Crystal record: RuNi3Co3Al (R3m)

RuNi3Co3Al was modelled from IrNi3Cu3Al (R3m; itself made from Cu3Al by substitution) by replacing Ir by Ru, then replacing Cu by Co.

How was it computed?
VASP relaxed the cell in r2SCAN, with PBE PAW potentials (Al, Co, Ni, Ru_pv), a 500 eV cutoff, Gaussian smearing of 0.1 eV. A copy was also relaxed with PBEsol (GPAW) and the machine-learned potential SevenNet-0.

Computing times, on virtual CPUs of a shared Intel Xeon server
Method | k-points | One run
r2SCAN (VASP) | 11×11×11 | not given
r2SCAN (GPAW) | 11×11×11 | 1.8 h on 8 CPUs
PBEsol (GPAW) | 11×11×11 | 25 min on 8 CPUs
SevenNet-0 | n/a | under 1 s on 1 CPU
One run is the wall time to compute the 8-atom cell from scratch, at fixed geometry with those k-points, plus any analysis of its bands, orbitals and charges, which differs between methods.

A machine-learned potential finds that this structure, once disturbed, distorts and gains at least 89 meV per atom. r2SCAN tends to overstate a metal's moments. The spins were started parallel, and another order may lie lower.

Where are the atoms?
data_RuNi3Co3Al
_symmetry_space_group_name_H-M 'R3m'
_symmetry_Int_Tables_number 160
_cell_length_a 4.037
_cell_length_b 4.037
_cell_length_c 19.657
_cell_angle_alpha 90
_cell_angle_beta 90
_cell_angle_gamma 120
loop_
_atom_site_label
_atom_site_fract_x
_atom_site_fract_y
_atom_site_fract_z
Al1 0 0 0.501
Ni1 0 0 0.2512
Ni2 0 0 0.1248
Ni3 0 0 0.3815
Co1 0 0 0.6251
Co2 0 0 0.8718
Co3 0 0 0.7464
Ru1 0 0 0.9982

What does the calculation predict?
Method | Formation energy (eV/atom) | Spin moment per atom (μB) | Volume per atom (Å³) | Bulk modulus (GPa)
r2SCAN | −0.034 | 1.00 | 11.56 | n/a
PBEsol | 0.009 | 0.68 | 11.20 | n/a
SevenNet-0 | −0.080 | n/a | 11.37 | 174

It has no band gap in r2SCAN, and the states at the Fermi level are mainly Ni d and Co d.

What is known of its stability?
At 0 K, SevenNet-0 finds it unstable, with imaginary vibration in a supercell of 64 atoms (down to 27i cm⁻¹).